Relaxed structures: HfZrSi2O8

The amount of Sb in HfZrSi2O8 was varied, by putting it in place of one Si atom (site 2 of 2) in cells of 36 and 24 atoms. In each cell the atoms and the lattice relaxed.

Sb substituting for Si (site 2 of 2) in HfZrSi2O8 (I-4m2), 16.7% Sb, spin-polarized, relaxed in PBEsol (VASP):
{"group": "I-4m2", "cell": {"a": 6.631, "c": 18.442}, "sites": [["Hf", "2d", 0, 0.5, 0.75], ["Hf", "4f", 0, 0.5, 0.0772], ["O", "8i", 0, 0.1841, 0.3948], ["O", "8i", 0, 0.185, 0.7264], ["O", "8i", 0, 0.1861, 0.0565], ["O", "8i", 0, 0.3038, 0.1731], ["O", "8i", 0, 0.3167, 0.5237], ["O", "8i", 0, 0.3173, 0.8563], ["Sb", "2c", 0, 0.5, 0.25], ["Si", "2a", 0, 0, 0], ["Si", "4e", 0, 0, 0.334], ["Si", "4f", 0, 0.5, 0.5841], ["Zr", "2b", 0, 0, 0.5], ["Zr", "4e", 0, 0, 0.1594]]}

Sb substituting for Si (site 2 of 2) in HfZrSi2O8 (I-4m2), 25% Sb, spin-polarized, relaxed in PBEsol (VASP):
24
Lattice="0 -0.1099 6.1754 0 6.6499 -0.1172 -6.6019 0 0" pbc="T T T"
Hf -0.014 6.589 -0.103
Si -3.315 3.311 -0.022
O -4.53 6.584 0.422
O -2.1 6.584 0.422
O -4.525 3.35 1.094
O -2.105 3.35 1.094
O -0.014 1.485 1.433
Zr -0.014 3.542 1.543
Si -3.315 6.586 1.532
O -0.014 5.588 1.806
O -3.315 5.365 2.632
O -3.315 1.2 2.701
Hf -3.315 3.304 3.027
Sb -0.014 0.446 3.207
O -5.396 3.348 3.421
O -1.234 3.348 3.421
O -5.329 6.262 4.303
O -1.301 6.262 4.303
Si -0.014 3.237 4.524
Zr -3.315 6.507 4.703
O -3.315 4.377 5.005
O -3.315 1.952 5.096
O -0.014 1.76 5.208
O -0.014 4.312 5.75
